Relaxed structures: CdSn3O4

In CdSn3O4, every Cd atom was replaced by Mg, Cu or Ge. Each began in the structure of CdSn3O4, and the atoms and the lattice relaxed within its symmetry.

GeSn3O4 (Amm2), unstable to distortion according to a learned potential, relaxed in r2SCAN+rVV10 (our DFT code) (doubtful: two programs disagree under rVV10):
{"group": "Amm2", "cell": {"a": 3.848, "b": 7.236, "c": 9.401}, "sites": [["Ge", "2b", 0.5, 0, 0.1078], ["O", "2a", 0, 0, 0.013], ["O", "2a", 0, 0, 0.5036], ["O", "4e", 0.5, 0.2383, 0.9975], ["Sn", "2b", 0.5, 0, 0.6242], ["Sn", "4d", 0, 0.2458, 0.8782]]}

GeSn3O4 (Amm2), unstable to distortion according to a learned potential, relaxed in rVV10 (our DFT code) (doubtful: two programs disagree under rVV10):
{"group": "Amm2", "cell": {"a": 3.964, "b": 7.397, "c": 9.746}, "sites": [["Ge", "2b", 0.5, 0, 0.1063], ["O", "2a", 0, 0, 0.0133], ["O", "2a", 0, 0, 0.5048], ["O", "4e", 0.5, 0.2388, 0.9963], ["Sn", "2b", 0.5, 0, 0.6213], ["Sn", "4d", 0, 0.2459, 0.8809]]}

GeSn3O4 (Amm2), unstable to distortion according to a learned potential, relaxed in LDA (CP2K):
{"group": "Amm2", "cell": {"a": 3.797, "b": 7.267, "c": 9.195}, "sites": [["Ge", "2b", 0.5, 0, 0.1105], ["O", "2a", 0, 0, 0.0133], ["O", "2a", 0, 0, 0.5009], ["O", "4e", 0.5, 0.2378, 0.999], ["Sn", "2b", 0.5, 0, 0.6261], ["Sn", "4d", 0, 0.2456, 0.8756]]}

CuSn3O4 (Amm2), held on the lattice of CdSn3O4, relaxed in r2SCAN+rVV10 (our DFT code):
{"group": "Amm2", "cell": {"a": 3.864, "b": 7.467, "c": 9.29}, "sites": [["Cu", "2b", 0.5, 0, 0.0402], ["O", "2a", 0, 0, 0.0098], ["O", "2a", 0, 0, 0.5205], ["O", "4e", 0.5, 0.2459, 0.5069], ["Sn", "2b", 0.5, 0, 0.6389], ["Sn", "4d", 0, 0.2442, 0.3884]]}

CuSn3O4 (Amm2), held on the lattice of CdSn3O4, relaxed in rVV10 (our DFT code):
{"group": "Amm2", "cell": {"a": 4.046, "b": 7.595, "c": 9.536}, "sites": [["Cu", "2b", 0.5, 0, 0.0392], ["O", "2a", 0, 0, 0.013], ["O", "2a", 0, 0, 0.5218], ["O", "4e", 0.5, 0.2483, 0.5047], ["Sn", "2b", 0.5, 0, 0.6366], ["Sn", "4d", 0, 0.2443, 0.39]]}

CuSn3O4 (Amm2), held on the lattice of CdSn3O4, relaxed in LDA (CP2K):
{"group": "Amm2", "cell": {"a": 3.869, "b": 7.399, "c": 9.16}, "sites": [["Cu", "2b", 0.5, 0, 0.045], ["O", "2a", 0, 0, 0.0162], ["O", "2a", 0, 0, 0.5171], ["O", "4e", 0.5, 0.2465, 0.5052], ["Sn", "2b", 0.5, 0, 0.6385], ["Sn", "4d", 0, 0.2479, 0.3864]]}
